Relaxed structures: N2S3Cl2

Sheets with different numbers of (010) layers were taken from layered N2S3Cl2, stacked as in the bulk. Each sheet stands free in vacuum, and its atoms and in-plane lattice relaxed.

N2S3Cl2 (P21), relaxed in HSE06+D3 (VASP):
{"group": "P2_1", "cell": {"a": 5.467, "b": 8.831, "c": 6.559, "beta": 101.29}, "sites": [["Cl", "2a", 0.0863, 0.1281, 0.2021], ["Cl", "2a", 0.4879, 0.4769, 0.1066], ["N", "2a", 0.2343, 0.4967, 0.47], ["N", "2a", 0.2568, 0.7776, 0.453], ["S", "2a", 0.121, 0.7502, 0.2156], ["S", "2a", 0.157, 0.5117, 0.2288], ["S", "2a", 0.3085, 0.6458, 0.6063]]}

N2S3Cl2 (P21), relaxed in rVV10 (our DFT code):
{"group": "P2_1", "cell": {"a": 5.437, "b": 8.638, "c": 6.555, "beta": 105.71}, "sites": [["Cl", "2a", 0.1063, 0.1285, 0.2157], ["Cl", "2a", 0.4941, 0.9639, 0.9109], ["N", "2a", 0.2489, 0.4929, 0.4835], ["N", "2a", 0.2578, 0.7875, 0.4593], ["S", "2a", 0.1208, 0.7574, 0.2101], ["S", "2a", 0.1521, 0.504, 0.234], ["S", "2a", 0.3275, 0.653, 0.6266]]}

N2S3Cl2 (P21), relaxed in r2SCAN+D3(BJ) (our DFT code):
{"group": "P2_1", "cell": {"a": 5.428, "b": 8.644, "c": 6.493, "beta": 103.48}, "sites": [["Cl", "2a", 0.1027, 0.1277, 0.2123], ["Cl", "2a", 0.4923, 0.4702, 0.0967], ["N", "2a", 0.2394, 0.4937, 0.4773], ["N", "2a", 0.2556, 0.7845, 0.4554], ["S", "2a", 0.1164, 0.7546, 0.2109], ["S", "2a", 0.1506, 0.5067, 0.2301], ["S", "2a", 0.3172, 0.6499, 0.6168]]}

N2S3Cl2 (P21), relaxed in r2SCAN+D4 (our DFT code):
{"group": "P2_1", "cell": {"a": 5.434, "b": 8.663, "c": 6.5, "beta": 103.26}, "sites": [["Cl", "2a", 0.1002, 0.128, 0.2116], ["Cl", "2a", 0.4921, 0.4699, 0.0967], ["N", "2a", 0.238, 0.4941, 0.4762], ["N", "2a", 0.2566, 0.784, 0.4546], ["S", "2a", 0.1175, 0.7544, 0.2107], ["S", "2a", 0.1505, 0.5071, 0.2296], ["S", "2a", 0.3164, 0.6497, 0.6156]]}

A sheet of N2S3Cl2 (P21), 1 layer, relaxed in HSE06+D3 (VASP):
7
Lattice="6.4767 -0.3455 0 -1.7386 5.1662 0 0 0 15.7965" pbc="T T F"
Cl 4.645 2.268 6.475
N 2.058 3.701 6.8
S 3.572 4.062 6.883
Cl 1.379 0.471 7.934
S 1.261 3.351 8.138
S 3.69 4.28 8.983
N 2.228 3.656 9.278

A sheet of N2S3Cl2 (P21), 1 layer, relaxed in rVV10 (our DFT code):
7
Lattice="6.4615 -0.3651 0 -1.7493 5.1825 0 0 0 15.7965" pbc="T T F"
Cl 4.757 2.13 6.561
N 2.002 3.662 6.761
S 3.528 4.04 6.821
Cl 1.392 0.529 7.878
S 1.183 3.349 8.167
S 3.676 4.341 8.996
N 2.187 3.73 9.307

A sheet of N2S3Cl2 (P21), 1 layer, relaxed in r2SCAN+D3(BJ) (our DFT code):
7
Lattice="6.4117 -0.3606 0 -1.7338 5.155 0 0 0 15.7965" pbc="T T F"
Cl 4.663 2.169 6.546
N 1.996 3.654 6.784
S 3.513 4.024 6.852
Cl 1.4 0.512 7.874
S 1.192 3.329 8.157
S 3.647 4.304 8.98
N 2.177 3.685 9.296

A sheet of N2S3Cl2 (P21), 1 layer, relaxed in r2SCAN+D4 (our DFT code):
7
Lattice="6.409 -0.3493 0 -1.7239 5.1576 0 0 0 15.7965" pbc="T T F"
Cl 4.666 2.177 6.545
N 2.002 3.666 6.784
S 3.52 4.034 6.853
Cl 1.401 0.505 7.875
S 1.196 3.347 8.157
S 3.653 4.313 8.981
N 2.183 3.692 9.295

A sheet of N2S3Cl2 (P21), 2 layers, relaxed in HSE06+D3 (VASP):
14
Lattice="6.4834 -0.019 0 -1.4736 5.2292 0 0 0 20.1163" pbc="T T F"
Cl 4.865 2.727 6.268
N 2.269 4.12 6.602
S 3.777 4.494 6.747
Cl 1.313 0.562 7.904
S 1.452 3.674 7.903
S 3.843 4.58 8.857
N 2.418 3.864 9.069
Cl 0.078 2.555 11.088
S 1.26 0.798 11.344
N 2.756 1.224 11.272
Cl 3.728 4.633 12.351
S 3.555 1.538 12.618
S 1.165 0.502 13.441
N 2.589 1.201 13.753

A sheet of N2S3Cl2 (P21), 2 layers, relaxed in rVV10 (our DFT code):
14
Lattice="6.5146 -0.1482 0 -1.5856 5.2249 0 0 0 20.1163" pbc="T T F"
Cl 4.948 2.39 6.537
N 2.18 3.87 6.68
S 3.701 4.279 6.781
Cl 1.331 0.614 7.949
S 1.343 3.506 8.062
S 3.79 4.532 8.97
N 2.329 3.866 9.226
Cl -0.143 2.631 10.919
N 2.787 1.262 11.116
S 1.285 0.79 11.153
Cl 3.636 4.493 12.291
S 3.591 1.597 12.526
S 1.134 0.516 13.343
N 2.591 1.191 13.664

A sheet of N2S3Cl2 (P21), 2 layers, relaxed in r2SCAN+D3(BJ) (our DFT code):
14
Lattice="6.4349 -0.0846 0 -1.5155 5.2126 0 0 0 20.1163" pbc="T T F"
Cl 4.874 2.526 6.49
N 2.197 3.962 6.684
S 3.708 4.363 6.8
Cl 1.333 0.621 7.926
S 1.378 3.578 8.034
S 3.787 4.576 8.94
N 2.352 3.878 9.195
Cl -0.052 2.568 10.958
S 1.256 0.78 11.209
N 2.749 1.24 11.157
Cl 3.623 4.534 12.274
S 3.543 1.57 12.534
S 1.129 0.501 13.346
N 2.559 1.198 13.67

A sheet of N2S3Cl2 (P21), 2 layers, relaxed in r2SCAN+D4 (our DFT code):
14
Lattice="6.4382 -0.0862 0 -1.5175 5.2155 0 0 0 20.1163" pbc="T T F"
Cl 4.865 2.537 6.481
N 2.188 3.974 6.68
S 3.699 4.374 6.795
Cl 1.325 0.627 7.923
S 1.37 3.589 8.03
S 3.781 4.586 8.935
N 2.346 3.888 9.191
Cl -0.042 2.563 10.97
S 1.263 0.774 11.214
N 2.756 1.233 11.161
Cl 3.633 4.529 12.275
S 3.552 1.559 12.539
S 1.138 0.489 13.35
N 2.569 1.185 13.675

A sheet of N2S3Cl2 (P21), 3 layers, relaxed in HSE06+D3 (VASP):
21
Lattice="6.499 0.1264 0 -1.3588 5.2601 0 0 0 24.4362" pbc="T T F"
Cl 4.977 2.827 6.202
N 2.362 4.186 6.523
S 3.864 4.582 6.666
Cl 1.282 0.516 7.802
S 1.549 3.732 7.826
S 3.927 4.678 8.776
N 2.52 3.925 8.99
Cl 0.056 2.546 10.887
N 2.747 1.261 11.081
S 1.258 0.813 11.204
Cl 3.881 4.815 12.304
S 3.549 1.676 12.398
S 1.206 0.626 13.313
N 2.604 1.382 13.56
Cl 5.082 2.764 15.441
N 2.4 4.072 15.663
S 3.891 4.507 15.753
Cl 1.318 0.491 16.797
S 1.597 3.713 16.999
S 3.976 4.744 17.855
N 2.569 4.001 18.144

A sheet of N2S3Cl2 (P21), 3 layers, relaxed in rVV10 (our DFT code):
21
Lattice="6.5318 -0.0696 0 -1.5249 5.2383 0 0 0 24.4362" pbc="T T F"
Cl 5.02 2.418 6.584
N 2.238 3.867 6.702
S 3.755 4.292 6.793
Cl 1.297 0.578 7.924
S 1.403 3.512 8.087
S 3.842 4.576 8.98
N 2.391 3.891 9.246
Cl -0.159 2.632 10.852
N 2.776 1.279 11.033
S 1.277 0.79 11.111
Cl 3.708 4.586 12.323
S 3.593 1.672 12.417
S 1.17 0.59 13.31
N 2.61 1.293 13.582
Cl 5.163 2.542 15.206
N 2.234 3.903 15.429
S 3.736 4.381 15.483
Cl 1.292 0.584 16.642
S 1.424 3.535 16.826
S 3.874 4.603 17.676
N 2.424 3.904 17.979

A sheet of N2S3Cl2 (P21), 3 layers, relaxed in r2SCAN+D3(BJ) (our DFT code):
21
Lattice="6.4525 0.0306 0 -1.4261 5.2369 0 0 0 24.4362" pbc="T T F"
Cl 4.967 2.583 6.536
N 2.274 3.984 6.702
S 3.779 4.406 6.814
Cl 1.288 0.565 7.901
S 1.457 3.605 8.054
S 3.852 4.645 8.951
N 2.432 3.918 9.214
Cl -0.064 2.551 10.867
N 2.742 1.259 11.052
S 1.254 0.777 11.152
Cl 3.749 4.658 12.304
S 3.539 1.675 12.402
S 1.172 0.585 13.299
N 2.578 1.332 13.566
Cl 5.081 2.678 15.246
N 2.289 3.999 15.465
S 3.781 4.464 15.539
Cl 1.302 0.565 16.631
S 1.488 3.63 16.829
S 3.89 4.69 17.679
N 2.472 3.956 17.98

A sheet of N2S3Cl2 (P21), 3 layers, relaxed in r2SCAN+D4 (our DFT code):
21
Lattice="6.4559 0.0366 0 -1.4221 5.2413 0 0 0 24.4362" pbc="T T F"
Cl 4.972 2.609 6.517
N 2.279 4.008 6.691
S 3.784 4.429 6.803
Cl 1.286 0.571 7.894
S 1.462 3.624 8.041
S 3.858 4.662 8.94
N 2.439 3.932 9.202
Cl -0.054 2.552 10.868
N 2.748 1.259 11.054
S 1.26 0.778 11.152
Cl 3.762 4.667 12.304
S 3.545 1.672 12.405
S 1.177 0.582 13.3
N 2.583 1.329 13.568
Cl 5.082 2.677 15.259
N 2.291 3.999 15.476
S 3.784 4.463 15.55
Cl 1.296 0.553 16.641
S 1.489 3.631 16.839
S 3.891 4.69 17.691
N 2.473 3.956 17.99
